MgScPdNi (F-43m)

The starting structure is a calculated one from the Alexandria database (agm001357536).

We optimised the atoms and lattice with plane-wave r2SCAN, keeping the symmetry. For comparison we relaxed it with the hybrid HSE06 and PBEsol.

Computing times, on virtual CPUs of a shared AMD EPYC server
Method | k-points | One run
r2SCAN | 10×10×10 | 29 s on 1 CPU
PBEsol | 10×10×10 | 18 s on 1 CPU
r2SCAN+rVV10 | 10×10×10 | 18 s on 1 CPU
HSE06 | 8×8×8 | 31 s on 4 CPUs
HISS | 8×8×8 | 32 s on 4 CPUs
One run is the wall time to compute the 4-atom cell from scratch, at fixed geometry with those k-points, plus any analysis of its bands, orbitals and charges, which differs between methods.

The properties listed below are for a state with no moment on Ni. The plasma energy is the unscreened one, from the bands' slopes on the Fermi surface, which was sampled on a fine grid of its own, and not on the k-mesh. It is not the plasmon's energy, which is shifted by transitions between bands. Among metals that have been measured, Drude fits to optical data mostly come within 10% of such values for simple and noble metals. They are up to about 40% lower for transition metals and their compounds, and lower still for strongly correlated ones. The resistivity is only the part that phonons cause in a perfect, ordered crystal, by the Boltzmann equation with harmonic phonons and no thermal expansion. In tests, half of 74 compounds measured 1.1 to 2 times r2SCAN's value, or 1.2 to 2.1 times PBEsol's, in part from their defects. A quarter measured more, carbides often several times as much, and a few about a third less than was computed. HSE06 tends to make a metal's bands too wide and its moments too large, so a GGA is often nearer to measurement.

Method | Formation energy (eV/atom) | Volume per atom (Å³) | Resistivity from phonons at 300 K (mean over directions), in μΩ cm | Drude plasma energy (mean over directions), in eV
r2SCAN | −0.559 | 15.82 | 10.4 | 6.42
HSE06 | −0.644 | 15.97 | n/a | n/a
PBEsol | −0.557 | 15.54 | 10.3 | 6.34

It has no band gap in r2SCAN. It has none in HSE06 or HISS either.

At 0 K, r2SCAN finds no imaginary vibration in a supercell of 256 atoms.

The crystal is cubic (F-43m). Its primitive cell in POSCAR format:
MgScPdNi
1.0
0 3.163 3.163
3.163 0 3.163
3.163 3.163 0
Mg Sc Ni Pd
1 1 1 1
Direct
0.5 0.5 0.5
0 0 0
0.75 0.75 0.75
0.25 0.25 0.25